Relaxed structures: GaSb

Films of GaSb with (10-10) faces were cut to different thicknesses. Each has the bulk's composition, and bare surfaces. The in-plane lattice was held at the bulk's, and all atoms relaxed.

The (10-10) surface of GaSb (P63mc), 3.7 Å film, relaxed in r2SCAN (VASP):
4
Lattice="4.3213 0 0 0 7.1293 0 0 0 14.2432" pbc="T T F"
Sb 2.161 6.087 6.124
Ga 0 0.15 7.005
Ga 2.161 3.715 7.238
Sb 0 2.523 8.119

The (10-10) surface of GaSb (P63mc), 7.5 Å film, relaxed in r2SCAN (VASP):
8
Lattice="4.3213 0 0 0 7.1293 0 0 0 17.973" pbc="T T F"
Sb 2.161 6.285 6.191
Ga 2.161 3.864 7.083
Ga 0 6.925 7.622
Sb 0 2.53 7.766
Sb 0 6.095 10.207
Ga 0 3.36 10.351
Ga 2.161 0.299 10.89
Sb 2.161 2.72 11.782

The (10-10) surface of GaSb (P63mc), 11.2 Å film, relaxed in r2SCAN (VASP):
12
Lattice="4.3213 0 0 0 7.1293 0 0 0 21.7027" pbc="T T F"
Sb 2.161 6.322 6.197
Ga 2.161 3.901 7.067
Ga 0 6.954 7.633
Sb 0 2.555 7.741
Sb 0 6.173 10.186
Ga 0 3.501 10.27
Ga 2.161 7.066 11.433
Sb 2.161 2.608 11.517
Sb 2.161 6.119 13.962
Ga 2.161 3.389 14.07
Ga 0 0.337 14.636
Sb 0 2.757 15.506

The (10-10) surface of GaSb (P63mc), 14.9 Å film, relaxed in r2SCAN (VASP):
16
Lattice="4.3213 0 0 0 7.1293 0 0 0 25.4325" pbc="T T F"
Sb 2.161 6.345 6.19
Ga 2.161 3.919 7.041
Ga 0 6.971 7.631
Sb 0 2.573 7.722
Ga 0 3.528 10.247
Sb 0 6.194 10.186
Ga 2.161 7.072 11.443
Sb 2.161 2.612 11.486
Sb 2.161 6.176 13.946
Ga 2.161 3.507 13.99
Sb 0 2.629 15.246
Ga 0 7.092 15.186
Sb 0 6.135 17.71
Ga 0 3.404 17.802
Ga 2.161 0.353 18.391
Sb 2.161 2.779 19.242
